Relaxed structures: TaNbP2

One point defect at a time was put into TaNbP2: P vacancy (site 3 of 4); Nb vacancy (site 2 of 2); Ta vacancy (site 2 of 2). The perfect cell has 36 atoms. Its lattice was held, and the atoms relaxed.

TaNbP2 (C2), relaxed in r2SCAN+D3(BJ)-ATM:
{"group": "C2", "cell": {"a": 4.697, "b": 11.388, "c": 7.425, "beta": 108.38}, "sites": [["Nb", "2b", 0, 0.8326, 0.5], ["Nb", "4c", 0.1646, 0.583, 0.3329], ["P", "2a", 0, 0.6669, 0], ["P", "2b", 0, 0.4154, 0.5], ["P", "4c", 0.1651, 0.166, 0.3331], ["P", "4c", 0.1654, 0.9163, 0.8336], ["Ta", "2a", 0, 0.0837, 0], ["Ta", "4c", 0.165, 0.3333, 0.8337]]}

A neutral P vacancy (site 3 of 4) in TaNbP2 (C2), 36-atom cell, relaxed in r2SCAN:
{"group": "C2", "cell": {"a": 14.131, "b": 11.431, "c": 9.987, "beta": 134.97}, "sites": [["Nb", "2b", 0, 0.6659, 0.5], ["Nb", "4c", 0.0009, 0.4169, 0.6692], ["Nb", "4c", 0.1659, 0.9163, 0.3323], ["Nb", "4c", 0.1672, 0.166, 0.5004], ["Nb", "4c", 0.1673, 0.916, 0.6668], ["P", "2a", 0, 0.0005, 0], ["P", "4c", 0.0004, 0.2499, 0.1692], ["P", "4c", 0.0007, 0.0016, 0.6653], ["P", "4c", 0.1635, 0.4966, 0.6633], ["P", "4c", 0.1661, 0.7494, 0.8336], ["P", "4c", 0.1666, 0.5001, 0.3344], ["P", "4c", 0.1669, 0.5007, 0.9994], ["P", "4c", 0.1671, 0.7483, 0.4997], ["P", "4c", 0.1709, 0.7495, 0.1701], ["Ta", "2a", 0, 0.4152, 0], ["Ta", "4c", 0.0006, 0.6667, 0.1649], ["Ta", "4c", 0.1667, 0.1671, 0.1658], ["Ta", "4c", 0.1668, 0.9172, 0.0005], ["Ta", "4c", 0.1682, 0.1663, 0.8376]]}

A neutral P vacancy (site 3 of 4) in TaNbP2 (C2), 36-atom cell, relaxed in PBEsol:
{"group": "C2", "cell": {"a": 14.057, "b": 11.299, "c": 9.934, "beta": 134.96}, "sites": [["Nb", "2b", 0, 0.6664, 0.5], ["Nb", "4c", 0.0009, 0.4169, 0.6687], ["Nb", "4c", 0.1658, 0.9166, 0.3324], ["Nb", "4c", 0.1666, 0.1665, 0.5007], ["Nb", "4c", 0.1674, 0.9159, 0.667], ["P", "2a", 0, 0, 0], ["P", "4c", 0.0004, 0.0008, 0.6648], ["P", "4c", 0.0007, 0.2497, 0.1695], ["P", "4c", 0.1636, 0.4966, 0.6632], ["P", "4c", 0.1664, 0.749, 0.8339], ["P", "4c", 0.1669, 0.4998, 0.335], ["P", "4c", 0.167, 0.5006, 0.9995], ["P", "4c", 0.1675, 0.7481, 0.4999], ["P", "4c", 0.1703, 0.7495, 0.1697], ["Ta", "2a", 0, 0.4157, 0], ["Ta", "4c", 0.0006, 0.6669, 0.1651], ["Ta", "4c", 0.1666, 0.1672, 0.1657], ["Ta", "4c", 0.1667, 0.9175, 0.0003], ["Ta", "4c", 0.1671, 0.1669, 0.835]]}

A neutral P vacancy (site 3 of 4) in TaNbP2 (C2), 36-atom cell, relaxed in r2SCAN+D3(BJ)-ATM:
{"group": "C2", "cell": {"a": 14.092, "b": 11.388, "c": 9.959, "beta": 134.97}, "sites": [["Nb", "2b", 0, 0.666, 0.5], ["Nb", "4c", 0.0009, 0.4167, 0.6688], ["Nb", "4c", 0.1658, 0.9164, 0.3324], ["Nb", "4c", 0.167, 0.1662, 0.5005], ["Nb", "4c", 0.1674, 0.916, 0.6669], ["P", "2a", 0, 0.0004, 0], ["P", "4c", 0.0005, 0.2498, 0.1693], ["P", "4c", 0.0007, 0.0015, 0.6651], ["P", "4c", 0.1636, 0.4965, 0.6633], ["P", "4c", 0.1661, 0.7493, 0.8336], ["P", "4c", 0.1666, 0.5001, 0.3345], ["P", "4c", 0.1668, 0.5008, 0.9993], ["P", "4c", 0.1671, 0.7482, 0.4997], ["P", "4c", 0.1708, 0.7495, 0.17], ["Ta", "2a", 0, 0.4155, 0], ["Ta", "4c", 0.0006, 0.6667, 0.1649], ["Ta", "4c", 0.1667, 0.1671, 0.1658], ["Ta", "4c", 0.1667, 0.9173, 0.0004], ["Ta", "4c", 0.1679, 0.1664, 0.8369]]}

A neutral Nb vacancy (site 2 of 2) in TaNbP2 (C2), 36-atom cell, relaxed in r2SCAN:
{"group": "C2", "cell": {"a": 14.131, "b": 11.431, "c": 9.987, "beta": 134.97}, "sites": [["Nb", "4c", 0.0006, 0.4163, 0.6643], ["Nb", "4c", 0.1667, 0.1657, 0.5002], ["Nb", "4c", 0.1675, 0.9159, 0.3333], ["Nb", "4c", 0.1725, 0.9132, 0.6718], ["P", "2a", 0, 0.0019, 0], ["P", "2b", 0, 0.2485, 0.5], ["P", "4c", 0.0006, 0.2501, 0.168], ["P", "4c", 0.0007, 0.997, 0.6648], ["P", "4c", 0.1638, 0.4996, 0.3324], ["P", "4c", 0.1638, 0.7466, 0.4958], ["P", "4c", 0.1643, 0.5006, 0.996], ["P", "4c", 0.1644, 0.7481, 0.8338], ["P", "4c", 0.1678, 0.7507, 0.1673], ["P", "4c", 0.1691, 0.5049, 0.6688], ["Ta", "2a", 0, 0.4157, 0], ["Ta", "4c", 0.0005, 0.6679, 0.1649], ["Ta", "4c", 0.1661, 0.1663, 0.8334], ["Ta", "4c", 0.1677, 0.1677, 0.1668], ["Ta", "4c", 0.1684, 0.9167, 0.0031]]}

A neutral Nb vacancy (site 2 of 2) in TaNbP2 (C2), 36-atom cell, relaxed in PBEsol:
{"group": "C2", "cell": {"a": 14.057, "b": 11.299, "c": 9.934, "beta": 134.96}, "sites": [["Nb", "4c", 0.0006, 0.4173, 0.6645], ["Nb", "4c", 0.1668, 0.1661, 0.5], ["Nb", "4c", 0.1674, 0.916, 0.3334], ["Nb", "4c", 0.1714, 0.9134, 0.6708], ["P", "2a", 0, 0.0011, 0], ["P", "2b", 0, 0.2485, 0.5], ["P", "4c", 0.0004, 0.997, 0.6644], ["P", "4c", 0.0008, 0.2506, 0.1687], ["P", "4c", 0.1623, 0.7453, 0.4961], ["P", "4c", 0.1626, 0.7466, 0.8299], ["P", "4c", 0.1646, 0.499, 0.3332], ["P", "4c", 0.1649, 0.4999, 0.9968], ["P", "4c", 0.1679, 0.5063, 0.6674], ["P", "4c", 0.1684, 0.7506, 0.1682], ["Ta", "2a", 0, 0.4163, 0], ["Ta", "4c", 0.0006, 0.6678, 0.1646], ["Ta", "4c", 0.1663, 0.1667, 0.8339], ["Ta", "4c", 0.1665, 0.1681, 0.1656], ["Ta", "4c", 0.1681, 0.9167, 0.0025]]}

A neutral Nb vacancy (site 2 of 2) in TaNbP2 (C2), 36-atom cell, relaxed in r2SCAN+D3(BJ)-ATM:
{"group": "C2", "cell": {"a": 14.092, "b": 11.388, "c": 9.959, "beta": 134.97}, "sites": [["Nb", "4c", 0.0006, 0.4167, 0.6643], ["Nb", "4c", 0.1667, 0.1658, 0.5001], ["Nb", "4c", 0.1674, 0.9159, 0.3333], ["Nb", "4c", 0.1722, 0.9132, 0.6716], ["P", "2a", 0, 0.0018, 0], ["P", "2b", 0, 0.2485, 0.5], ["P", "4c", 0.0006, 0.2503, 0.168], ["P", "4c", 0.0007, 0.997, 0.6648], ["P", "4c", 0.1634, 0.7463, 0.4958], ["P", "4c", 0.1639, 0.7477, 0.8329], ["P", "4c", 0.164, 0.4995, 0.3326], ["P", "4c", 0.1645, 0.5004, 0.9962], ["P", "4c", 0.1679, 0.7507, 0.1674], ["P", "4c", 0.1688, 0.5052, 0.6686], ["Ta", "2a", 0, 0.4158, 0], ["Ta", "4c", 0.0005, 0.6678, 0.1649], ["Ta", "4c", 0.1661, 0.1664, 0.8335], ["Ta", "4c", 0.1675, 0.1678, 0.1666], ["Ta", "4c", 0.1683, 0.9167, 0.0028]]}

A neutral Ta vacancy (site 2 of 2) in TaNbP2 (C2), 36-atom cell, relaxed in r2SCAN:
{"group": "C2", "cell": {"a": 14.131, "b": 11.431, "c": 9.987, "beta": 134.97}, "sites": [["Nb", "2b", 0, 0.9987, 0.5], ["Nb", "4c", 0.0009, 0.7506, 0.6674], ["Nb", "4c", 0.1651, 0.4989, 0.4968], ["Nb", "4c", 0.166, 0.2494, 0.3332], ["Nb", "4c", 0.1664, 0.251, 0.6659], ["P", "2a", 0, 0.3325, 0], ["P", "2b", 0, 0.5836, 0.5], ["P", "4c", 0.0003, 0.5879, 0.1679], ["P", "4c", 0.0006, 0.3335, 0.6677], ["P", "4c", 0.1641, 0.0803, 0.1634], ["P", "4c", 0.1675, 0.8314, 0.3323], ["P", "4c", 0.168, 0.8331, 0.6675], ["P", "4c", 0.1686, 0.0835, 0.8336], ["P", "4c", 0.1687, 0.8326, 0.0037], ["P", "4c", 0.1689, 0.0825, 0.5045], ["Ta", "4c", 0.0007, 0.9972, 0.1728], ["Ta", "4c", 0.1637, 0.4993, 0.163], ["Ta", "4c", 0.1646, 0.4997, 0.8336], ["Ta", "4c", 0.1668, 0.25, 0.0001]]}

A neutral Ta vacancy (site 2 of 2) in TaNbP2 (C2), 36-atom cell, relaxed in PBEsol:
{"group": "C2", "cell": {"a": 14.057, "b": 11.299, "c": 9.934, "beta": 134.96}, "sites": [["Nb", "2b", 0, 0.9993, 0.5], ["Nb", "4c", 0.0008, 0.7511, 0.666], ["Nb", "4c", 0.1653, 0.499, 0.4974], ["Nb", "4c", 0.1657, 0.2508, 0.6652], ["Nb", "4c", 0.1664, 0.2497, 0.3337], ["P", "2a", 0, 0.3324, 0], ["P", "2b", 0, 0.5831, 0.5], ["P", "4c", 0.0003, 0.3332, 0.6678], ["P", "4c", 0.0005, 0.59, 0.1678], ["P", "4c", 0.1645, 0.0806, 0.164], ["P", "4c", 0.1658, 0.8294, 0.3289], ["P", "4c", 0.1667, 0.8305, 0.0036], ["P", "4c", 0.1681, 0.083, 0.8334], ["P", "4c", 0.1682, 0.8337, 0.6674], ["P", "4c", 0.1686, 0.0822, 0.5036], ["Ta", "4c", 0.0007, 0.9971, 0.1716], ["Ta", "4c", 0.1638, 0.5006, 0.1631], ["Ta", "4c", 0.1649, 0.4997, 0.8336], ["Ta", "4c", 0.1673, 0.2503, 0.0004]]}

A neutral Ta vacancy (site 2 of 2) in TaNbP2 (C2), 36-atom cell, relaxed in r2SCAN+D3(BJ)-ATM:
{"group": "C2", "cell": {"a": 14.092, "b": 11.388, "c": 9.959, "beta": 134.97}, "sites": [["Nb", "2b", 0, 0.9988, 0.5], ["Nb", "4c", 0.0008, 0.7507, 0.6672], ["Nb", "4c", 0.1652, 0.4989, 0.497], ["Nb", "4c", 0.1661, 0.2495, 0.3334], ["Nb", "4c", 0.1664, 0.2509, 0.6659], ["P", "2a", 0, 0.3325, 0], ["P", "2b", 0, 0.5836, 0.5], ["P", "4c", 0.0003, 0.5883, 0.1677], ["P", "4c", 0.0006, 0.3335, 0.6677], ["P", "4c", 0.1642, 0.0804, 0.1635], ["P", "4c", 0.1671, 0.831, 0.3314], ["P", "4c", 0.1681, 0.8333, 0.6675], ["P", "4c", 0.1683, 0.8323, 0.0037], ["P", "4c", 0.1685, 0.0834, 0.8335], ["P", "4c", 0.1688, 0.0825, 0.5043], ["Ta", "4c", 0.0007, 0.9972, 0.1725], ["Ta", "4c", 0.1637, 0.4995, 0.1631], ["Ta", "4c", 0.1647, 0.4997, 0.8337], ["Ta", "4c", 0.1669, 0.25, 0.0002]]}
